PdAg7 (Pmm2)

This crystal was modelled from AuAg7 (Pmm2; itself made from Ag by substitution) by replacing Au by Pd.

Method
Structure relaxed by PBEsol in the program VASP. Relaxed separately: the machine-learned potential MACE-MPA-0.

Computing times, on virtual CPUs of a shared server
Method | k-points | One run
PBEsol (VASP) | 13×8×4 | 4.6 min on 1 CPU
MACE-MPA-0 | n/a | under 1 s on 1 CPU
One run is the wall time to compute the 8-atom cell from scratch, at fixed geometry with those k-points, plus any analysis of its bands, orbitals and charges, which differs between methods.

The density of states is a broadened average over interpolated bands, and can be 20% or more from the value at the Fermi level itself.

Structure
The crystal is orthorhombic (Pmm2). Its primitive cell in fractional coordinates:
a, b, c = 2.85, 4.672, 9.828 Å; α, β, γ = 90°, 90°, 90°
Ag 0 0.5 0.8366
Ag 0 0 0.6706
Ag 0.5 0.5 0.5846
Ag 0.5 0 0.4167
Ag 0 0.5 0.3326
Ag 0 0 0.1619
Ag 0.5 0.5 0.0817
Pd 0.5 0 0.9153

Properties
Formation energy (eV/atom): PBEsol gives −0.015, MACE-MPA-0 gives −0.022
Volume per atom (Å³): PBEsol gives 16.36, MACE-MPA-0 gives 17.63
Bulk modulus (GPa): MACE-MPA-0 gives 88
Density of states at E_F (states/eV per atom): PBEsol gives 0.29

It has no band gap in PBEsol, and the states at the Fermi level are mainly Ag d, Pd d and Ag p.

Stability
At 0 K, MACE-MPA-0 finds no imaginary vibration in a supercell of 64 atoms.